Relaxed structures: LiNi3Cu3Sn

In LiNi3Cu3Sn, every Sn atom was replaced by Ga or Ge. Each began in the structure of LiNi3Cu3Sn, and the atoms and the lattice relaxed within its symmetry.

LiNi3Cu3Sn (Amm2), relaxed in AM05 (VASP):
{"group": "Amm2", "cell": {"a": 4.173, "b": 5.156, "c": 9.016}, "sites": [["Cu", "2a", 0, 0, 0.8438], ["Cu", "4e", 0.5, 0.2457, 0.915], ["Li", "2a", 0, 0, 0.3357], ["Ni", "2b", 0.5, 0, 0.1606], ["Ni", "4d", 0, 0.2354, 0.0846], ["Sn", "2b", 0.5, 0, 0.6606]]}

LiNi3Cu3Ga (Amm2), relaxed in PBEsol (GPAW):
{"group": "Amm2", "cell": {"a": 4.089, "b": 5.036, "c": 8.76}, "sites": [["Cu", "2a", 0, 0, 0.8377], ["Cu", "4e", 0.5, 0.2494, 0.9143], ["Ga", "2b", 0.5, 0, 0.6597], ["Li", "2a", 0, 0, 0.3367], ["Ni", "2b", 0.5, 0, 0.1611], ["Ni", "4d", 0, 0.2427, 0.0881]]}

LiNi3Cu3Ga (Amm2), relaxed in AM05 (VASP):
{"group": "Amm2", "cell": {"a": 4.077, "b": 5.023, "c": 8.727}, "sites": [["Cu", "2a", 0, 0, 0.8373], ["Cu", "4e", 0.5, 0.2492, 0.9145], ["Ga", "2b", 0.5, 0, 0.66], ["Li", "2a", 0, 0, 0.3365], ["Ni", "2b", 0.5, 0, 0.1614], ["Ni", "4d", 0, 0.2432, 0.0879]]}

LiNi3Cu3Ge (Amm2), relaxed in PBEsol (GPAW):
{"group": "Amm2", "cell": {"a": 4.085, "b": 5.007, "c": 8.796}, "sites": [["Cu", "2a", 0, 0, 0.8392], ["Cu", "4e", 0.5, 0.2483, 0.9141], ["Ge", "2b", 0.5, 0, 0.6583], ["Li", "2a", 0, 0, 0.3357], ["Ni", "2b", 0.5, 0, 0.1621], ["Ni", "4d", 0, 0.2464, 0.0883]]}

LiNi3Cu3Ge (Amm2), relaxed in AM05 (VASP):
{"group": "Amm2", "cell": {"a": 4.076, "b": 5.0, "c": 8.771}, "sites": [["Cu", "2a", 0, 0, 0.839], ["Cu", "4e", 0.5, 0.2481, 0.9143], ["Ge", "2b", 0.5, 0, 0.6586], ["Li", "2a", 0, 0, 0.3355], ["Ni", "2b", 0.5, 0, 0.1623], ["Ni", "4d", 0, 0.2466, 0.088]]}

LiNi3Cu3Ga (Amm2), held on the lattice of LiNi3Cu3Sn, relaxed in r2SCAN (VASP):
{"group": "Amm2", "cell": {"a": 4.189, "b": 5.185, "c": 9.047}, "sites": [["Cu", "2a", 0, 0, 0.8376], ["Cu", "4e", 0.5, 0.2465, 0.9154], ["Ga", "2b", 0.5, 0, 0.6577], ["Li", "2a", 0, 0, 0.337], ["Ni", "2b", 0.5, 0, 0.159], ["Ni", "4d", 0, 0.2414, 0.0889]]}

LiNi3Cu3Ga (Amm2), held on the lattice of LiNi3Cu3Sn, relaxed in PBEsol (GPAW):
{"group": "Amm2", "cell": {"a": 4.179, "b": 5.16, "c": 9.028}, "sites": [["Cu", "2a", 0, 0, 0.8376], ["Cu", "4e", 0.5, 0.247, 0.9156], ["Ga", "2b", 0.5, 0, 0.6587], ["Li", "2a", 0, 0, 0.3365], ["Ni", "2b", 0.5, 0, 0.1593], ["Ni", "4d", 0, 0.2415, 0.0884]]}

LiNi3Cu3Ga (Amm2), held on the lattice of LiNi3Cu3Sn, relaxed in AM05 (VASP):
{"group": "Amm2", "cell": {"a": 4.173, "b": 5.155, "c": 9.019}, "sites": [["Cu", "2a", 0, 0, 0.837], ["Cu", "4e", 0.5, 0.2465, 0.916], ["Ga", "2b", 0.5, 0, 0.6589], ["Li", "2a", 0, 0, 0.3363], ["Ni", "2b", 0.5, 0, 0.1597], ["Ni", "4d", 0, 0.2421, 0.088]]}
